EuCoAl4 (Pmma)

The starting structure is that of CeCoAl4 (Pmma), with Ce replaced by Eu.

VASP relaxed the atoms and the lattice in PBE+U, with PBE PAW potentials (Al, Co, Eu), a 520 eV cutoff, Gaussian smearing of 0.1 eV, U = 6 eV on Eu f and 4×4×3 k-points along the computed cell's own vectors. The spins are collinear and spin–orbit coupling is left out, so no moment has an orbital part. An atom's moment is the part within a sphere round it, so the atoms' moments needn't add up to the cell's. In a test, a search of spin orders like the one below ended with antiparallel spins for three in four known antiferromagnets, and with parallel ones for seven in eight ferromagnets.

Computing times, on virtual CPUs of a shared server
Method | k-points | Work | Runs | Total CPU time
PBE+U (VASP) | 4×4×3 | 1 cell of 24 atoms, relaxed | 8 | 22 h
A total includes any relaxation, mostly from another method's geometry, and further runs for band edges, spin states, other properties or references, whose cells and meshes can differ.

The PBE+U formation energy is against the pure elements, each relaxed by the same method, and has no fitted corrections. In a test on known compounds, such values lay typically 0.05 eV per atom from measured enthalpies, and over 0.18 in one case of ten. It doesn't show whether the crystal is stable against other compounds.

The crystal is orthorhombic (Pmma). Its 24-atom cell in extended XYZ format, in Å:
24
Lattice="0 0 7.0838 7.749 0 0 0 8.0089 0" pbc="T T T"
Al 0.553 2.002 2.04
Al 7.196 2.002 5.043
Al 3.321 2.002 2.04
Al 4.428 2.002 5.043
Al 3.874 0 0
Al 0 0 0
Al 5.812 2.002 0.33
Al 1.937 2.002 6.754
Al 0.553 6.007 2.04
Al 7.196 6.007 5.043
Al 3.321 6.007 2.04
Al 4.428 6.007 5.043
Al 3.874 4.004 0
Al 0 4.004 0
Al 5.812 6.007 0.33
Al 1.937 6.007 6.754
Co 1.937 0 1.242
Co 5.812 0 5.842
Co 1.937 4.004 1.242
Co 5.812 4.004 5.842
Eu 1.937 0 4.33
Eu 5.812 0 2.754
Eu 1.937 4.004 4.33
Eu 5.812 4.004 2.754

Spin moments in μB, in the same order of atoms:
PBE+U: 0.00 0.00 0.00 0.00 0.00 0.00 0.00 0.00 0.00 0.00 0.00 0.00 0.00 0.00 0.00 0.00 −0.04 0.04 0.04 −0.04 6.71 −6.71 −6.71 6.71

Property | Method and value
Net spin moment of the 24-atom cell | PBE+U gives 0.00 μB
Formation energy | PBE+U gives −0.417 eV/atom
Volume | PBE+U gives 18.32 Å³ per atom

In PBE+U the state given has antiparallel spins that cancel, and no gap or one of under 0.1 eV. Its spins started with sizes of 7 μB on Eu. The cell was doubled to hold this order. The crystal was first relaxed from a start with the spin of Eu opposed to those of the 3d metals, and two other patterns of signs were then tried at that geometry. The lower lay 2 meV per atom of Eu below the first state, so it was relaxed in its turn and is the one given. The first had parallel spins, with a net moment of 28.11 μB for this cell. So small a difference leaves the true order open. The relaxation kept the symmetry of the atoms and their starting spins. Any distortions of under 0.02 Å were then averaged out.